Relaxed structures: ScTaIn2As2

Biaxial strain was applied to ScTaIn2As2 in the (001) plane. Positive strain is tensile. Indices refer to the conventional cell of the ordered crystal (F222). The atoms and the rest of the lattice relaxed, so that the only stress is the imposed one.

ScTaIn2As2 (F222), relaxed in PW91 (SIESTA):
{"group": "F222", "cell": {"a": 5.447, "b": 9.303, "c": 9.477}, "sites": [["As", "8f", 0, 0.1671, 0], ["In", "8i", 0.25, 0.0818, 0.25], ["Sc", "4b", 0, 0, 0.5], ["Ta", "4d", 0.25, 0.25, 0.75]]}

ScTaIn2As2 (F222), +0.75% biaxial strain in the (001) plane, relaxed in PBEsol (VASP):
{"group": "F222", "cell": {"a": 5.359, "b": 9.187, "c": 9.302}, "sites": [["As", "8f", 0, 0.1659, 0], ["In", "8i", 0.25, 0.0827, 0.25], ["Sc", "4b", 0, 0, 0.5], ["Ta", "4d", 0.25, 0.25, 0.75]]}

ScTaIn2As2 (F222), +0.75% biaxial strain in the (001) plane, relaxed in PW91 (SIESTA):
{"group": "F222", "cell": {"a": 5.488, "b": 9.372, "c": 9.441}, "sites": [["As", "8f", 0, 0.1681, 0], ["In", "8i", 0.25, 0.0815, 0.25], ["Sc", "4b", 0, 0, 0.5], ["Ta", "4d", 0.25, 0.25, 0.75]]}

ScTaIn2As2 (F222), +1.5% biaxial strain in the (001) plane, relaxed in PBEsol (VASP):
{"group": "F222", "cell": {"a": 5.399, "b": 9.255, "c": 9.269}, "sites": [["As", "8f", 0, 0.1669, 0], ["In", "8i", 0.25, 0.0825, 0.25], ["Sc", "4b", 0, 0, 0.5], ["Ta", "4d", 0.25, 0.25, 0.75]]}

ScTaIn2As2 (F222), +1.5% biaxial strain in the (001) plane, relaxed in PW91 (SIESTA):
{"group": "F222", "cell": {"a": 5.529, "b": 9.406, "c": 9.442}, "sites": [["As", "8g", 0, 0, 0.1691], ["In", "8h", 0.25, 0.25, 0.5813], ["Sc", "4b", 0, 0, 0.5], ["Ta", "4c", 0.25, 0.25, 0.25]]}

ScTaIn2As2 (F222), +2.25% biaxial strain in the (001) plane, relaxed in PBEsol (VASP):
{"group": "F222", "cell": {"a": 5.439, "b": 9.237, "c": 9.324}, "sites": [["As", "8g", 0, 0, 0.1681], ["In", "8h", 0.25, 0.25, 0.5823], ["Sc", "4b", 0, 0, 0.5], ["Ta", "4c", 0.25, 0.25, 0.25]]}

ScTaIn2As2 (F222), +2.25% biaxial strain in the (001) plane, relaxed in PW91 (SIESTA):
{"group": "F222", "cell": {"a": 5.569, "b": 9.372, "c": 9.512}, "sites": [["As", "8g", 0, 0, 0.1703], ["In", "8h", 0.25, 0.25, 0.5809], ["Sc", "4b", 0, 0, 0.5], ["Ta", "4c", 0.25, 0.25, 0.25]]}

ScTaIn2As2 (F222), +2.25% biaxial strain in the (001) plane, other dimensions held, relaxed in PBEsol (VASP):
{"group": "F222", "cell": {"a": 5.439, "b": 9.324, "c": 9.339}, "sites": [["As", "8f", 0, 0.1675, 0], ["In", "8i", 0.25, 0.0823, 0.25], ["Sc", "4b", 0, 0, 0.5], ["Ta", "4d", 0.25, 0.25, 0.75]]}

ScTaIn2As2 (F222), +2.25% biaxial strain in the (001) plane, other dimensions held, relaxed in PW91 (SIESTA):
{"group": "F222", "cell": {"a": 5.569, "b": 9.476, "c": 9.512}, "sites": [["As", "8g", 0, 0, 0.17], ["In", "8h", 0.25, 0.25, 0.581], ["Sc", "4b", 0, 0, 0.5], ["Ta", "4c", 0.25, 0.25, 0.25]]}
